Computed properties of LaIr3Zn2 (P6/mmm)

This crystal was derived from LaPt3Zn2 (P6/mmm) by replacing Pt by Ir.

We optimised the atoms and lattice with plane-wave r2SCAN, keeping the symmetry. For comparison we relaxed it with the hybrid HSE06.

Computing times, on virtual CPUs of a shared AMD EPYC server
Method | k-points | One run
r2SCAN | 8×8×9 | 29 s on 1 CPU
r2SCAN (second run) | 8×8×9 | 18 s on 1 CPU
HSEsol | 7×7×7 | 38 s on 4 CPUs
HSE06 | 7×7×7 | 39 s on 4 CPUs
One run is the wall time to compute the 6-atom cell from scratch, at fixed geometry with those k-points, plus any analysis of its bands, orbitals and charges, which differs between methods.

The plasma energy is the unscreened one, from the bands' slopes on the Fermi surface, which was sampled on a fine grid of its own, and not on the k-mesh. It is not the plasmon's energy, which is shifted by transitions between bands. Among metals that have been measured, Drude fits to optical data mostly come within 10% of such values for simple and noble metals. They are up to about 40% lower for transition metals and their compounds, and lower still for strongly correlated ones. The mean over directions is a root mean square, and can be far from the value in any one direction: here the values in the basal plane and along c differ by a factor of up to 1.7. Spin-orbit coupling can matter with Ir: in tests on metals with 5d elements, it lowered the plasma energy by 5% typically and 17% at most. The product ρλ of resistivity and mean free path follows from the Fermi surface alone, which was sampled on a fine grid of its own, and not on the k-mesh. It assumes one mean free path λ for all electrons, and gives neither ρ nor λ by itself. The smaller it is, the less resistivity a thin film's or wire's surfaces add. As a guide to real films it is rough: among metals that have been measured, fits to resistivity against thickness match it for some, and are larger for most, at times tenfold. The mean over directions is a harmonic one, and can be far from the value in any one direction: here the values in the basal plane and along c differ by a factor of up to 2.2. Spin-orbit coupling can matter with Ir: in tests on W and Pt, it raised ρλ by 10 to 25%. HSE06 tends to make a metal's bands too wide and its moments too large, so a GGA is often nearer to measurement.

{"space_group": "P6/mmm (No. 191)", "abc_angstrom": [5.48, 5.48, 4.013], "angles": [90, 90, 120], "sites": [["Zn", "2c", 0.3333, 0.6667, 0], ["La", "1a", 0, 0, 0], ["Ir", "3g", 0, 0.5, 0.5]]}

At 0 K, PBEsol in a DFT program finds an imaginary vibration in a supercell of 72 atoms, which may only come from too few k-points.

Property | Method and value
Formation energy (eV/atom) | r2SCAN gives −0.509, HSE06 gives −0.490
Volume per atom (Å³) | r2SCAN gives 17.40, HSE06 gives 17.42
Drude plasma energy (mean over directions), in eV | r2SCAN gives 4.45
Resistivity times mean free path, ρλ (mean over directions), in 10⁻¹⁶ Ω m² | r2SCAN gives 12.5

It has no band gap in r2SCAN, and the states at the Fermi level are mainly Ir d. It has none in HSEsol or HSE06 either.